Relaxed structures: Ga4TeSe3

One point defect at a time was put into Ga4TeSe3: Ga vacancy (site 4 of 4); Se vacancy (site 3 of 3). The perfect cell has 32 atoms. Its lattice was held, and the atoms relaxed.

A neutral Ga vacancy (site 4 of 4) in Ga4TeSe3 (P3m1), 32-atom cell, spin-polarized, relaxed in rVV10:
31
Lattice="3.9306 6.808 0 3.9306 -6.808 0 0 0 -16.2812" pbc="T T T"
Se 4.272 2.051 -14.588
Se 2.057 -1.21 -14.53
Se 4.291 -4.627 -14.274
Se 6.133 -1.435 -14.274
Ga 2.204 -3.463 -13.373
Ga 4.081 -0.21 -13.375
Ga 0.154 -0.111 -13.154
Ga 2.463 3.095 -13.166
Ga 3.785 0.07 -10.924
Ga 5.74 3.459 -10.923
Se 3.236 2.646 -10.754
Ga 7.599 0.126 -10.673
Se 1.809 -1.068 -9.777
Se 5.63 -0.999 -9.753
Se 3.653 -4.417 -9.747
Se 3.917 -6.779 -6.605
Se 1.951 -3.371 -6.589
Se 5.89 -3.38 -6.619
Se 3.912 0.026 -6.591
Ga 3.926 -4.511 -5.466
Ga 5.887 -1.114 -5.468
Ga 3.915 2.299 -5.451
Ga 1.943 -1.101 -5.448
Ga 3.939 -4.519 -2.979
Ga 1.951 -1.108 -2.969
Ga 5.9 -1.123 -2.98
Ga 3.929 2.289 -2.965
Te 3.921 -6.784 -1.573
Te 1.974 -3.383 -1.593
Te 5.899 -3.387 -1.575
Te 3.933 0.009 -1.595

A neutral Se vacancy (site 3 of 3) in Ga4TeSe3 (P3m1), 32-atom cell, relaxed in rVV10:
31
Lattice="3.9306 6.808 0 3.9306 -6.808 0 0 0 -16.2812" pbc="T T T"
Se 3.9 -4.502 -14.578
Se 5.846 -1.13 -14.576
Se 3.865 2.304 -14.518
Se 1.805 -1.046 -14.408
Ga 1.955 -3.351 -13.5
Ga 3.876 -0.021 -13.499
Ga 5.806 -3.355 -13.393
Ga 7.595 0.152 -13.066
Ga 4.333 0.131 -11.047
Ga 5.982 2.984 -11.049
Ga 5.851 -3.381 -10.894
Ga 0.37 -0.214 -10.502
Se 3.939 2.262 -9.75
Se 3.933 -4.463 -9.644
Se 5.832 -1.177 -9.645
Se 5.88 -3.396 -6.575
Se 3.895 0.012 -6.591
Se 7.844 0.008 -6.594
Se 5.866 3.427 -6.591
Ga 3.9 -4.525 -5.448
Ga 1.941 -1.122 -5.429
Ga 5.867 -1.117 -5.448
Ga 3.912 2.278 -5.435
Ga 3.898 -4.526 -2.971
Ga 1.933 -1.118 -2.958
Ga 5.867 -1.115 -2.971
Ga 3.909 2.28 -2.964
Te 5.868 -3.39 -1.603
Te 3.902 0.013 -1.583
Te 7.829 0.017 -1.583
Te 5.869 3.42 -1.583
